Relaxed structures: AgP2BiSe6

In AgP2BiSe6, one Se atom in 24 (1-fold site) was replaced by As or Te. All runs used one cell of 40 atoms, in which the atoms and the lattice relaxed.

As substituting for Se (1-fold site) in AgP2BiSe6 (R-3), 1 in 24, relaxed in r2SCAN+D3(BJ):
40
Lattice="-6.6494 -0.0028 0.0174 -3.3271 -5.7659 0.0253 -0.0657 3.7699 26.6554" pbc="T T T"
Se -8.613 -3.718 1.513
Se -2.307 0.046 1.522
Se -5.368 -2.088 1.721
P -6.571 -3.882 2.235
Ag -3.21 -2.2 3.422
Bi -6.694 -0.15 3.476
P -6.685 -3.872 4.49
Se -4.246 -0.034 5.089
Se -4.615 -3.814 5.241
As -7.895 -2.076 5.174
Se -9.217 -3.897 8.243
Se -5.516 -1.745 8.202
Se -2.187 -0.282 8.235
P -6.74 -0.049 8.838
Bi -6.732 -3.887 9.856
Ag -3.397 -1.974 10.353
P -6.724 -0.044 11.105
Se -4.524 -4.051 11.803
Se -7.672 -1.889 11.817
Se -4.639 0.055 11.785
Se -2.438 -0.096 14.849
Se -5.464 -2.06 14.863
Se -5.574 2.064 14.851
P -3.382 -1.95 15.549
Ag -6.704 -0.026 16.286
Bi -3.377 1.896 16.817
P -3.376 -1.943 17.815
Se -7.939 -1.714 18.44
Se -4.616 -0.25 18.425
Se -0.891 1.905 18.412
Se -2.1 0.234 21.542
Se -5.872 -1.923 21.576
Se -5.45 1.647 21.565
P -3.361 1.906 22.154
Bi -3.357 -1.935 23.138
Ag -6.676 -0.045 23.774
P -3.351 1.908 24.423
Se -7.84 -2.128 25.147
Se -4.27 0.043 25.134
Se -1.258 2.043 25.083

As substituting for Se (1-fold site) in AgP2BiSe6 (R-3), 1 in 24, relaxed in PBE+D3(BJ):
40
Lattice="-6.6202 0.0046 0.0093 -3.3061 -5.7472 0.025 -0.039 3.7408 25.9009" pbc="T T T"
Se -8.604 -3.72 1.419
Se -2.287 0.041 1.423
Se -5.346 -2.054 1.608
P -6.542 -3.86 2.153
Ag -3.201 -2.172 3.317
Bi -6.662 -0.122 3.39
P -6.66 -3.836 4.413
Se -4.223 -0.047 5.009
As -7.888 -2.038 5.121
Se -4.564 -3.779 5.157
Se -9.188 -3.832 7.936
Se -5.434 -1.733 7.874
Se -2.196 -0.343 7.943
P -6.699 -0.047 8.52
Bi -6.68 -3.872 9.514
Ag -3.359 -1.979 10.148
P -6.677 -0.045 10.79
Se -4.514 -4.044 11.519
Se -7.602 -1.914 11.53
Se -4.579 0.077 11.487
Se -2.421 -0.071 14.348
Se -5.486 2.056 14.342
Se -5.431 -2.097 14.362
P -3.338 -1.953 15.069
Ag -6.647 -0.03 15.679
Bi -3.339 1.881 16.373
P -3.332 -1.947 17.339
Se -7.85 -1.655 17.942
Se -4.629 -0.269 17.936
Se -0.827 1.84 17.923
Se -5.863 -1.88 20.935
Se -1.998 0.23 20.892
Se -5.427 1.559 20.917
P -3.323 1.881 21.491
Bi -3.312 -1.949 22.431
Ag -6.625 -0.072 23.255
P -3.315 1.877 23.763
Se -1.206 2.055 24.434
Se -7.831 -2.151 24.507
Se -4.201 -0.022 24.492

Te substituting for Se (1-fold site) in AgP2BiSe6 (R-3), 1 in 24, relaxed in r2SCAN+D3(BJ):
40
Lattice="-6.685 0.0047 0.0218 -3.3384 -5.7878 0.0103 -0.0867 3.8626 26.7098" pbc="T T T"
Se -8.704 -3.999 1.406
Se -2.192 0.179 1.481
Se -5.695 -2.006 1.588
P -6.673 -3.878 2.21
Ag -3.235 -2.033 2.785
Bi -6.7 0.047 3.462
P -6.716 -3.925 4.49
Se -4.647 -3.665 5.11
Se -4.263 -0.029 5.11
Te -8.133 -2.059 5.172
Se -9.257 -3.85 8.329
Se -5.536 -1.678 8.314
Se -2.187 -0.198 8.328
P -6.771 0.019 8.932
Bi -6.764 -3.832 9.942
Ag -3.415 -1.912 10.448
P -6.76 0.021 11.195
Se -4.537 -4.015 11.874
Se -7.711 -1.83 11.897
Se -4.674 0.119 11.876
Se -5.478 -2.025 14.932
Se -2.448 -0.058 14.922
Se -5.605 2.125 14.93
P -3.392 -1.918 15.612
Ag -6.732 0.014 16.344
Bi -3.391 1.941 16.884
P -3.384 -1.92 17.875
Se -7.977 -1.687 18.493
Se -4.625 -0.225 18.484
Se -0.89 1.942 18.469
Se -5.871 -1.927 21.615
Se -2.123 0.24 21.597
Se -5.463 1.696 21.611
P -3.371 1.93 22.203
Bi -3.365 -1.932 23.196
Ag -6.721 -0.005 23.777
P -3.365 1.928 24.465
Se -1.279 2.045 25.148
Se -7.844 -2.118 25.175
Se -4.311 0.069 25.157

Te substituting for Se (1-fold site) in AgP2BiSe6 (R-3), 1 in 24, relaxed in PBE+D3(BJ):
40
Lattice="-6.6629 0.0006 0.0272 -3.331 -5.7655 0.0063 -0.108 3.8773 25.9926" pbc="T T T"
Se -8.68 -4.027 1.295
Se -2.135 0.183 1.384
Se -5.691 -1.964 1.497
P -6.644 -3.865 2.144
Ag -3.219 -2.023 2.572
Bi -6.666 0.066 3.418
P -6.704 -3.897 4.428
Se -4.618 -3.583 5.027
Te -8.209 -2.042 5.042
Se -4.22 -0.062 5.056
Se -5.481 -1.658 8.031
Se -9.281 -3.779 8.062
Se -2.223 -0.243 8.07
P -6.765 0.024 8.652
Bi -6.758 -3.808 9.629
Ag -3.403 -1.902 10.286
P -6.745 0.024 10.92
Se -4.569 -3.991 11.612
Se -4.646 0.151 11.618
Se -7.673 -1.848 11.653
Se -2.477 -0.01 14.45
Se -5.494 -2.037 14.456
Se -5.563 2.127 14.467
P -3.398 -1.896 15.162
Ag -6.73 0.02 15.773
Bi -3.393 1.948 16.473
P -3.39 -1.897 17.428
Se -7.944 -1.61 18.036
Se -4.69 -0.217 18.022
Se -0.862 1.901 18.012
Se -5.911 -1.845 20.996
Se -2.071 0.271 20.98
Se -5.485 1.655 20.996
P -3.376 1.948 21.571
Bi -3.375 -1.899 22.53
Ag -6.725 0.02 23.272
P -3.371 1.944 23.837
Se -4.3 0.06 24.548
Se -1.275 2.097 24.544
Se -7.877 -2.089 24.57
